Relaxed structures: CoPt2Cu

The outermost plane of Co on both faces of a (110) film of CoPt2Cu was replaced by Al, Rh or Ir. The film has 16 atoms in its cell. They relaxed, at the in-plane lattice that an earlier step gave it.

A (110) film of CoPt2Cu, about 8 Å thick, spin-polarized, relaxed in PBEsol:
16
Lattice="7.1867 0 0 0 3.8204 0 0 0 18.7304" pbc="T T F"
Pt 1.764 0 6.524
Pt 5.422 0 6.524
Cu 3.593 1.91 6.511
Co 0 1.91 6.652
Co 0 0 8.34
Cu 3.593 0 8.374
Pt 1.782 1.91 8.424
Pt 5.405 1.91 8.424
Pt 1.782 0 10.307
Pt 5.405 0 10.307
Co 0 1.91 10.39
Cu 3.593 1.91 10.357
Co 0 0 12.079
Cu 3.593 0 12.219
Pt 1.764 1.91 12.207
Pt 5.422 1.91 12.207

A (110) film of CoPt2Cu, about 8 Å thick, with Al for the outermost Co, spin-polarized, relaxed in PBEsol:
16
Lattice="7.1867 0 0 0 3.8204 0 0 0 18.7085" pbc="T T F"
Pt 1.674 0 6.472
Pt 5.513 0 6.472
Al 0 1.91 6.468
Cu 3.593 1.91 6.48
Cu 3.593 0 8.291
Pt 1.807 1.91 8.392
Pt 5.38 1.91 8.392
Co 0 0 8.539
Co 0 1.91 10.169
Pt 1.807 0 10.316
Pt 5.38 0 10.316
Cu 3.593 1.91 10.418
Al 0 0 12.241
Cu 3.593 0 12.229
Pt 1.674 1.91 12.236
Pt 5.513 1.91 12.236

A (110) film of CoPt2Cu, about 8 Å thick, with Rh for the outermost Co, spin-polarized, relaxed in PBEsol:
16
Lattice="7.1867 0 0 0 3.8204 0 0 0 18.7085" pbc="T T F"
Pt 1.88 0 6.509
Pt 5.307 0 6.509
Rh 0 1.91 6.479
Cu 3.593 1.91 6.491
Co 0 0 8.26
Cu 3.593 0 8.432
Pt 1.763 1.91 8.416
Pt 5.424 1.91 8.416
Pt 1.763 0 10.293
Pt 5.424 0 10.293
Cu 3.593 1.91 10.276
Co 0 1.91 10.449
Rh 0 0 12.23
Cu 3.593 0 12.218
Pt 1.88 1.91 12.199
Pt 5.307 1.91 12.199

A (110) film of CoPt2Cu, about 8 Å thick, with Ir for the outermost Co, spin-polarized, relaxed in PBEsol:
16
Lattice="7.1867 0 0 0 3.8204 0 0 0 18.7085" pbc="T T F"
Pt 1.821 0 6.469
Pt 5.365 0 6.469
Ir 0 1.91 6.538
Cu 3.593 1.91 6.454
Co 0 0 8.289
Cu 3.593 0 8.371
Pt 1.812 1.91 8.414
Pt 5.375 1.91 8.414
Pt 1.812 0 10.295
Pt 5.375 0 10.295
Cu 3.593 1.91 10.337
Co 0 1.91 10.42
Ir 0 0 12.17
Pt 1.821 1.91 12.239
Pt 5.365 1.91 12.239
Cu 3.593 0 12.255
